CaRhAl5 (P4/mmm)

The starting structure is a calculated one from the Alexandria database (agm002196383).

Method
Structure relaxed by PBEsol in our DFT code. Relaxed separately: the hybrid HSE06 (our DFT code) and the machine-learned potential SevenNet-l3i5.

Computing times, on virtual CPUs of a shared AMD EPYC server
Method | k-points | One run
PBEsol (our DFT code) | 8×8×5 | 17 s on 1 CPU
r2SCAN (our DFT code) | 8×8×5 | 35 s on 1 CPU
OFR2 (VASP) | 8×8×5 | not given
HSE06 (our DFT code) | 7×7×4 | 34 s on 2 CPUs
SevenNet-l3i5 | n/a | under 1 s on 1 CPU
PBEsol+DMFT (w2dynamics) | 8×8×6 | not given
One run is the wall time to compute the 7-atom cell from scratch, at fixed geometry with those k-points, plus any analysis of its bands, orbitals and charges, which differs between methods. DMFT's k-points and times are for primitive cells, which can have fewer atoms, and one run covers its bands and all the iterations of its loop.

The resistivity is only the part that phonons cause in a perfect, ordered crystal, by the Boltzmann equation with harmonic phonons and no thermal expansion. In tests, half of 74 compounds measured 1.1 to 2 times r2SCAN's value, or 1.2 to 2.1 times PBEsol's, in part from their defects. A quarter measured more, carbides often several times as much, and a few about a third less than was computed. The mean over directions is the inverse of the mean conductivity, and is near a polycrystal's value. HSE06 tends to make a metal's bands too wide and its moments too large, so a GGA is often nearer to measurement.

Properties
Property | PBEsol | HSE06 | SevenNet-l3i5
Formation energy (eV/atom) | −0.469 | −0.543 | −0.487
Volume per atom (Å³) | 17.88 | 18.10 | 18.59
Resistivity from phonons at 300 K (mean over directions), in μΩ cm | 14.7 | n/a | n/a
Bulk modulus (GPa) | 87 | 86 | 81

It has no band gap in PBEsol, and the states at the Fermi level are mainly Al p. It has none in HSE06 either. Dynamical mean-field theory (PBEsol+DMFT in w2dynamics; U = 4.5 eV and J = 0.67 eV on Rh d) describes the paramagnet at 600 K. Such results depend on U and J. The paramagnet is a Fermi liquid. It has a mass enhancement of 1.0 and no large unscreened d moment.

Stability
At 0 K, PBEsol finds no imaginary vibration in a supercell of 126 atoms.

Structure
data_CaRhAl5
_symmetry_space_group_name_H-M 'P4/mmm'
_symmetry_Int_Tables_number 123
_cell_length_a 4.265
_cell_length_b 4.265
_cell_length_c 6.881
_cell_angle_alpha 90
_cell_angle_beta 90
_cell_angle_gamma 90
loop_
_atom_site_label
_atom_site_fract_x
_atom_site_fract_y
_atom_site_fract_z
Al1 0.5 0.5 0
Al2 0 0.5 0.3042
Ca1 0 0 0
Rh1 0 0 0.5